Relaxed structures: FeCoAl

One point defect at a time was put into FeCoAl: Fe vacancy (14-fold site); Fe-on-Co antisite (8-fold site); Al-on-Co antisite (14-fold site). The perfect cell has 36 atoms. Its lattice was held, and the atoms relaxed.

FeCoAl (P3m1), spin-polarized, relaxed in r2SCAN:
{"group": "P3m1", "cell": {"a": 4.014, "c": 5.003}, "sites": [["Al", "1b", "1/3", "2/3", 0.33], ["Al", "1c", "2/3", "1/3", 0.6684], ["Co", "1a", 0, 0, 0.5109], ["Co", "1c", "2/3", "1/3", 0.1634], ["Fe", "1a", 0, 0, 0.0093], ["Fe", "1b", "1/3", "2/3", 0.8358]]}

A neutral Fe vacancy (14-fold site) in FeCoAl (P3m1), 36-atom cell, spin-polarized, relaxed in r2SCAN:
{"group": "P31m", "cell": {"a": 6.953, "c": 10.006}, "sites": [["Al", "1a", 0, 0, 0.1455], ["Al", "1a", 0, 0, 0.6696], ["Al", "2b", "1/3", "2/3", 0.166], ["Al", "2b", "1/3", "2/3", 0.6629], ["Al", "3c", 0, 0.3089, 0.8396], ["Al", "3c", 0, 0.3372, 0.3349], ["Co", "3c", 0, 0.3301, 0.5844], ["Co", "3c", 0, 0.34, 0.0828], ["Co", "3c", 0, 0.6533, 0.7553], ["Co", "3c", 0, 0.6726, 0.2544], ["Fe", "1a", 0, 0, 0.4146], ["Fe", "2b", "1/3", "2/3", 0.418], ["Fe", "2b", "1/3", "2/3", 0.9147], ["Fe", "3c", 0, 0.6657, 0.5042], ["Fe", "3c", 0, 0.6692, 0.004]]}

A neutral Fe vacancy (14-fold site) in FeCoAl (P3m1), 36-atom cell, spin-polarized, relaxed in PBEsol:
{"group": "P31m", "cell": {"a": 6.869, "c": 9.784}, "sites": [["Al", "1a", 0, 0, 0.146], ["Al", "1a", 0, 0, 0.6687], ["Al", "2b", "1/3", "2/3", 0.1683], ["Al", "2b", "1/3", "2/3", 0.6675], ["Al", "3c", 0, 0.3145, 0.8415], ["Al", "3c", 0, 0.3345, 0.3366], ["Co", "3c", 0, 0.3307, 0.585], ["Co", "3c", 0, 0.3404, 0.0846], ["Co", "3c", 0, 0.6585, 0.7506], ["Co", "3c", 0, 0.6718, 0.2503], ["Fe", "1a", 0, 0, 0.4187], ["Fe", "2b", "1/3", "2/3", 0.422], ["Fe", "2b", "1/3", "2/3", 0.9206], ["Fe", "3c", 0, 0.6667, 0.4999], ["Fe", "3c", 0, 0.6689, 0.9985]]}

A neutral Fe-on-Co antisite (8-fold site) in FeCoAl (P3m1), 36-atom cell, spin-polarized, relaxed in r2SCAN (doubtful: a reported test of magnetic order or of stability may not show what is said of it):
{"group": "P31m", "cell": {"a": 6.953, "c": 10.006}, "sites": [["Al", "3c", 0, 0.3319, 0.1646], ["Al", "3c", 0, 0.3348, 0.6628], ["Al", "3c", 0, 0.6443, 0.8342], ["Al", "3c", 0, 0.6636, 0.3344], ["Co", "1a", 0, 0, 0.2623], ["Co", "2b", "1/3", "2/3", 0.2533], ["Co", "2b", "1/3", "2/3", 0.7509], ["Co", "3c", 0, 0.6607, 0.0821], ["Co", "3c", 0, 0.6668, 0.5821], ["Fe", "1a", 0, 0, 0.0216], ["Fe", "1a", 0, 0, 0.5077], ["Fe", "1a", 0, 0, 0.7693], ["Fe", "2b", "1/3", "2/3", 0.0023], ["Fe", "2b", "1/3", "2/3", 0.5022], ["Fe", "3c", 0, 0.3082, 0.9145], ["Fe", "3c", 0, 0.331, 0.4171]]}

A neutral Fe-on-Co antisite (8-fold site) in FeCoAl (P3m1), 36-atom cell, spin-polarized, relaxed in PBEsol:
{"group": "P31m", "cell": {"a": 6.869, "c": 9.784}, "sites": [["Al", "3c", 0, 0.3328, 0.1677], ["Al", "3c", 0, 0.3343, 0.6664], ["Al", "3c", 0, 0.6639, 0.8365], ["Al", "3c", 0, 0.6667, 0.3363], ["Co", "1a", 0, 0, 0.2514], ["Co", "2b", "1/3", "2/3", 0.2506], ["Co", "2b", "1/3", "2/3", 0.7505], ["Co", "3c", 0, 0.666, 0.0833], ["Co", "3c", 0, 0.6675, 0.5832], ["Fe", "1a", 0, 0, 0.5014], ["Fe", "1a", 0, 0, 0.7536], ["Fe", "1a", 0, 0, 0.9993], ["Fe", "2b", "1/3", "2/3", 0.4996], ["Fe", "2b", "1/3", "2/3", 0], ["Fe", "3c", 0, 0.3312, 0.9208], ["Fe", "3c", 0, 0.3335, 0.4214]]}

A neutral Al-on-Co antisite (14-fold site) in FeCoAl (P3m1), 36-atom cell, spin-polarized, relaxed in r2SCAN:
{"group": "P31m", "cell": {"a": 6.953, "c": 10.006}, "sites": [["Al", "1a", 0, 0, 0.3236], ["Al", "1a", 0, 0, 0.582], ["Al", "1a", 0, 0, 0.851], ["Al", "2b", "1/3", "2/3", 0.3322], ["Al", "2b", "1/3", "2/3", 0.8326], ["Al", "3c", 0, 0.6482, 0.67], ["Al", "3c", 0, 0.6658, 0.1663], ["Co", "1a", 0, 0, 0.0859], ["Co", "2b", "1/3", "2/3", 0.0792], ["Co", "2b", "1/3", "2/3", 0.5809], ["Co", "3c", 0, 0.3219, 0.7531], ["Co", "3c", 0, 0.3338, 0.2523], ["Fe", "3c", 0, 0.332, 0.0045], ["Fe", "3c", 0, 0.3412, 0.5003], ["Fe", "3c", 0, 0.6626, 0.9199], ["Fe", "3c", 0, 0.6715, 0.4206]]}

A neutral Al-on-Co antisite (14-fold site) in FeCoAl (P3m1), 36-atom cell, spin-polarized, relaxed in PBEsol:
{"group": "P31m", "cell": {"a": 6.869, "c": 9.784}, "sites": [["Al", "1a", 0, 0, 0.3253], ["Al", "1a", 0, 0, 0.5812], ["Al", "1a", 0, 0, 0.8471], ["Al", "2b", "1/3", "2/3", 0.3361], ["Al", "2b", "1/3", "2/3", 0.8373], ["Al", "3c", 0, 0.6511, 0.6712], ["Al", "3c", 0, 0.666, 0.167], ["Co", "1a", 0, 0, 0.0847], ["Co", "2b", "1/3", "2/3", 0.0834], ["Co", "2b", "1/3", "2/3", 0.583], ["Co", "3c", 0, 0.3241, 0.7485], ["Co", "3c", 0, 0.3343, 0.2494], ["Fe", "3c", 0, 0.334, 0.9996], ["Fe", "3c", 0, 0.3354, 0.4972], ["Fe", "3c", 0, 0.6659, 0.922], ["Fe", "3c", 0, 0.6709, 0.4235]]}
